Relaxed structures: LaRu2P2

One point defect at a time was put into LaRu2P2: P vacancy; P-on-Ru antisite; Ru-on-La antisite. The perfect cell has 25 atoms. Its lattice was held, and the atoms relaxed.

A neutral P vacancy in LaRu2P2 (I4/mmm), 25-atom cell, relaxed in PBE (VASP):
{"group": "I4", "cell": {"a": 9.045, "c": 10.872}, "sites": [["La", "2a", 0, 0, 0.5987], ["La", "8c", 0.1022, 0.2998, 0.0974], ["P", "2a", 0, 0, 0.9633], ["P", "8c", 0.099, 0.302, 0.4529], ["P", "8c", 0.1061, 0.2994, 0.745], ["Ru", "4b", 0, 0.5, 0.3445], ["Ru", "8c", 0.0953, 0.7992, 0.8495], ["Ru", "8c", 0.1023, 0.7989, 0.3566]]}

A neutral P-on-Ru antisite in LaRu2P2 (I4/mmm), 25-atom cell, relaxed in PBE (VASP):
25
Lattice="-6.0674 -2.0225 -5.4358 2.0225 -6.0674 5.4358 -2.0225 6.0674 5.4358" pbc="T T T"
Ru -6.128 0.047 -2.798
Ru -4.084 -1.91 -2.745
P -6.074 -1.957 -1.564
La -3.987 -3.968 -0.064
La -0.136 -0.043 0.022
La -4.08 0.079 0.029
P -2.039 -5.959 1.531
P -1.995 -1.98 1.562
P -2.126 2.031 1.565
P -6.028 2.114 1.565
Ru -4.067 -2.03 2.574
Ru 0.026 -1.966 2.721
Ru -2.032 -3.991 2.765
Ru -2.108 0.023 2.843
Ru -5.981 0.069 2.76
P -4.034 1.452 3.174
P -4.044 4.089 3.713
P -4.114 -4.024 3.825
P 0.036 -3.988 3.904
P -4.08 -0.477 4.237
La -2.029 2.099 5.412
La -1.998 -2.111 5.518
P -0.045 0.113 6.891
Ru -0.013 -1.938 8.016
Ru -2.021 0.093 8.131

A neutral Ru-on-La antisite in LaRu2P2 (I4/mmm), 25-atom cell, relaxed in PBE (VASP):
25
Lattice="-6.0674 -2.0225 -5.4358 2.0225 -6.0674 5.4358 -2.0225 6.0674 5.4358" pbc="T T T"
Ru -4.108 -1.976 -2.697
Ru -6.116 0.031 -2.677
La -4.064 -4.12 -0.002
La -3.906 -0.039 -0.002
Ru -7.25 3.035 -0.002
P -2.045 2.066 1.525
P -2.056 -6.008 1.606
P -2.058 -2 1.592
P -6.131 2.056 1.619
Ru -4.086 2.067 2.637
Ru -4.108 -1.976 2.693
Ru -6.116 0.031 2.674
Ru -2.045 0.053 2.701
Ru -2.064 -4.001 2.795
Ru -0.054 -1.967 2.779
P -4.109 -4.011 3.814
P -4.079 0.06 3.826
P -4.081 4.068 3.84
P -0.023 -4.001 3.907
P -0.048 0.049 3.928
La -2.164 -1.954 5.434
La -2.119 2.152 5.434
P -0.048 0.049 6.941
Ru -0.054 -1.967 8.09
Ru -2.045 0.053 8.167
